Orthorhombic SnSiC2 from first principles

This crystal was modelled from SnSiGe2 (Imm2; itself made from Si by substitution) by replacing Ge by C.

PBE: plane-wave DFT, gave the structure
PET-MAD-S 1.6: machine-learned potential, relaxed for itself
r2SCAN: meta-GGA DFT, relaxed for itself

Computing times, on virtual CPUs of a shared Intel Xeon (Granite Rapids) server
Method | k-points | One run
PBE | 9×9×9 | 1.7 min on 1 CPU
r2SCAN | 9×9×9 | 3.4 min on 1 CPU
PET-MAD-S 1.6 | n/a | under 1 s on 1 CPU
One run is the wall time to compute the 8-atom cell from scratch, at fixed geometry with those k-points, plus any analysis of its bands, orbitals and charges, which differs between methods.

A machine-learned potential finds that this structure, once disturbed, distorts and gains at least 94 meV per atom. The density of states is a broadened average over interpolated bands, and can be 20% or more from the value at the Fermi level itself. The formation energy's elemental references include diamond-cubic C.

Method | Formation energy (eV/atom) | Volume per atom (Å³) | Density of states within 0.4 eV of E_F (states/eV per atom)
PBE | 0.732 | 14.79 | 0.33
PET-MAD-S 1.6 | 0.770 | 13.58 | n/a
r2SCAN | 0.767 | 13.90 | 0.24

It has no band gap in PBE.

At 0 K, PBE finds it unstable, with imaginary vibration at the zone centre (down to 97i cm⁻¹). In PBE it is unstable against its elements.

The crystal is orthorhombic (Imm2). Its primitive cell in POSCAR format:
SnSiC2
1.0
-3.2166 0 0
0 0 -6.6333
1.6083 -5.5467 -3.3166
Si C Sn
2 4 2
Direct
0.3956 0.8768 0.7911
0.6044 0.6679 0.2089
0.1344 0.4888 0.2688
0.9379 0.5005 0.8759
0.0621 0.3764 0.1241
0.8656 0.7576 0.7312
0.3459 0.3201 0.6918
0.6541 0.0119 0.3082